Relaxed structures: WSi4C5

In WSi4C5, one W atom in 4 was replaced by V or Nb. All runs used one cell of 40 atoms, in which the atoms and the lattice relaxed.

WSi4C5 (R3m), relaxed in r2SCAN+SOC:
{"group": "R3m", "cell": {"a": 3.088, "c": 39.467}, "sites": [["C", "3a", 0, 0, 0.0054], ["C", "3a", 0, 0, 0.1329], ["C", "3a", 0, 0, 0.4027], ["C", "3a", 0, 0, 0.594], ["C", "3a", 0, 0, 0.8635], ["Si", "3a", 0, 0, 0.0847], ["Si", "3a", 0, 0, 0.3541], ["Si", "3a", 0, 0, 0.5458], ["Si", "3a", 0, 0, 0.8151], ["W", "3a", 0, 0, 0.9519]]}

V substituting for W in WSi4C5 (R3m), 1 in 4, relaxed in r2SCAN:
{"group": "R3m", "cell": {"a": 6.189, "c": 39.131}, "sites": [["C", "3a", 0, 0, 0.1371], ["C", "3a", 0, 0, 0.4027], ["C", "3a", 0, 0, 0.5979], ["C", "3a", 0, 0, 0.8666], ["C", "3a", 0, 0, 0.9954], ["C", "9b", 0.0011, 0.5006, 0.1355], ["C", "9b", 0.0017, 0.5008, 0.9954], ["C", "9b", 0.1668, 0.3335, 0.931], ["C", "9b", 0.167, 0.334, 0.2003], ["C", "9b", 0.1761, 0.3522, 0.739], ["Si", "3a", 0, 0, 0.1852], ["Si", "3a", 0, 0, 0.4523], ["Si", "3a", 0, 0, 0.6468], ["Si", "3a", 0, 0, 0.9155], ["Si", "9b", 0.0009, 0.5005, 0.1845], ["Si", "9b", 0.0034, 0.5017, 0.6466], ["Si", "9b", 0.1669, 0.3338, 0.249], ["Si", "9b", 0.1686, 0.3373, 0.7871], ["V", "3a", 0, 0, 0.0488], ["W", "9b", 0.1775, 0.3551, 0.3821]]}

V substituting for W in WSi4C5 (R3m), 1 in 4, relaxed in PBEsol:
{"group": "R3m", "cell": {"a": 6.178, "c": 39.111}, "sites": [["C", "3a", 0, 0, 0.1371], ["C", "3a", 0, 0, 0.4027], ["C", "3a", 0, 0, 0.598], ["C", "3a", 0, 0, 0.8666], ["C", "3a", 0, 0, 0.9956], ["C", "9b", 0.0011, 0.5006, 0.1355], ["C", "9b", 0.0018, 0.5009, 0.9956], ["C", "9b", 0.1667, 0.3335, 0.9311], ["C", "9b", 0.1671, 0.3341, 0.2004], ["C", "9b", 0.1766, 0.3531, 0.7389], ["Si", "3a", 0, 0, 0.1853], ["Si", "3a", 0, 0, 0.4523], ["Si", "3a", 0, 0, 0.6469], ["Si", "3a", 0, 0, 0.9155], ["Si", "9b", 0.0009, 0.5005, 0.1845], ["Si", "9b", 0.0032, 0.5016, 0.6467], ["Si", "9b", 0.167, 0.3339, 0.249], ["Si", "9b", 0.1687, 0.3373, 0.7871], ["V", "3a", 0, 0, 0.0483], ["W", "9b", 0.1772, 0.3543, 0.3819]]}

V substituting for W in WSi4C5 (R3m), 1 in 4, relaxed in r2SCAN+SOC:
{"group": "R3m", "cell": {"a": 6.186, "c": 39.147}, "sites": [["C", "3a", 0, 0, 0.0045], ["C", "3a", 0, 0, 0.1334], ["C", "3a", 0, 0, 0.4021], ["C", "3a", 0, 0, 0.5971], ["C", "3a", 0, 0, 0.8629], ["C", "9b", 0.0001, 0.5001, 0.4024], ["C", "9b", 0.0007, 0.5003, 0.133], ["C", "9b", 0.018, 0.509, 0.5943], ["C", "9b", 0.1672, 0.3344, 0.1978], ["C", "9b", 0.1675, 0.3349, 0.338], ["Si", "3a", 0, 0, 0.0846], ["Si", "3a", 0, 0, 0.3532], ["Si", "3a", 0, 0, 0.5476], ["Si", "3a", 0, 0, 0.8148], ["Si", "9b", 0.0005, 0.5002, 0.0844], ["Si", "9b", 0.0037, 0.5019, 0.5462], ["Si", "9b", 0.1671, 0.3342, 0.1488], ["Si", "9b", 0.1684, 0.3367, 0.6867], ["V", "3a", 0, 0, 0.9511], ["W", "9b", 0.0213, 0.5107, 0.9514]]}

Nb substituting for W in WSi4C5 (R3m), 1 in 4, relaxed in r2SCAN:
{"group": "R3m", "cell": {"a": 6.201, "c": 39.431}, "sites": [["C", "3a", 0, 0, 0.135], ["C", "3a", 0, 0, 0.4089], ["C", "3a", 0, 0, 0.5971], ["C", "3a", 0, 0, 0.8675], ["C", "3a", 0, 0, 0.9935], ["C", "9b", 0.0008, 0.5004, 0.8669], ["C", "9b", 0.0225, 0.5113, 0.4053], ["C", "9b", 0.1668, 0.3336, 0.9307], ["C", "9b", 0.1672, 0.3343, 0.328], ["C", "9b", 0.1676, 0.3351, 0.4703], ["Nb", "3a", 0, 0, 0.0459], ["Si", "3a", 0, 0, 0.1843], ["Si", "3a", 0, 0, 0.456], ["Si", "3a", 0, 0, 0.6457], ["Si", "3a", 0, 0, 0.9156], ["Si", "9b", 0.0007, 0.5004, 0.9152], ["Si", "9b", 0.0035, 0.5018, 0.4537], ["Si", "9b", 0.1674, 0.3348, 0.5185], ["Si", "9b", 0.1686, 0.3372, 0.9793], ["W", "9b", 0.0165, 0.5082, 0.0489]]}

Nb substituting for W in WSi4C5 (R3m), 1 in 4, relaxed in PBEsol:
{"group": "R3m", "cell": {"a": 6.191, "c": 39.405}, "sites": [["C", "3a", 0, 0, 0.135], ["C", "3a", 0, 0, 0.4083], ["C", "3a", 0, 0, 0.5971], ["C", "3a", 0, 0, 0.8675], ["C", "3a", 0, 0, 0.9937], ["C", "9b", 0.0008, 0.5004, 0.8669], ["C", "9b", 0.0213, 0.5106, 0.4053], ["C", "9b", 0.1668, 0.3337, 0.9308], ["C", "9b", 0.1672, 0.3343, 0.3282], ["C", "9b", 0.1674, 0.3349, 0.4703], ["Nb", "3a", 0, 0, 0.046], ["Si", "3a", 0, 0, 0.1843], ["Si", "3a", 0, 0, 0.4557], ["Si", "3a", 0, 0, 0.6457], ["Si", "3a", 0, 0, 0.9156], ["Si", "9b", 0.0007, 0.5003, 0.9153], ["Si", "9b", 0.0034, 0.5017, 0.4537], ["Si", "9b", 0.1673, 0.3346, 0.5185], ["Si", "9b", 0.1684, 0.3368, 0.9794], ["W", "9b", 0.0142, 0.5071, 0.0487]]}

Nb substituting for W in WSi4C5 (R3m), 1 in 4, relaxed in r2SCAN+SOC:
{"group": "R3m", "cell": {"a": 6.2, "c": 39.437}, "sites": [["C", "3a", 0, 0, 0.0065], ["C", "3a", 0, 0, 0.1325], ["C", "3a", 0, 0, 0.4029], ["C", "3a", 0, 0, 0.591], ["C", "3a", 0, 0, 0.865], ["C", "9b", 0.0003, 0.5002, 0.4026], ["C", "9b", 0.0009, 0.5005, 0.0053], ["C", "9b", 0.0018, 0.5009, 0.863], ["C", "9b", 0.1671, 0.3341, 0.4665], ["C", "9b", 0.1779, 0.3558, 0.928], ["Nb", "3a", 0, 0, 0.954], ["Si", "3a", 0, 0, 0.0844], ["Si", "3a", 0, 0, 0.3543], ["Si", "3a", 0, 0, 0.544], ["Si", "3a", 0, 0, 0.8157], ["Si", "9b", 0.0015, 0.5007, 0.8149], ["Si", "9b", 0.0037, 0.5018, 0.354], ["Si", "9b", 0.167, 0.3341, 0.4181], ["Si", "9b", 0.1684, 0.3369, 0.8796], ["W", "9b", 0.1751, 0.3502, 0.2845]]}
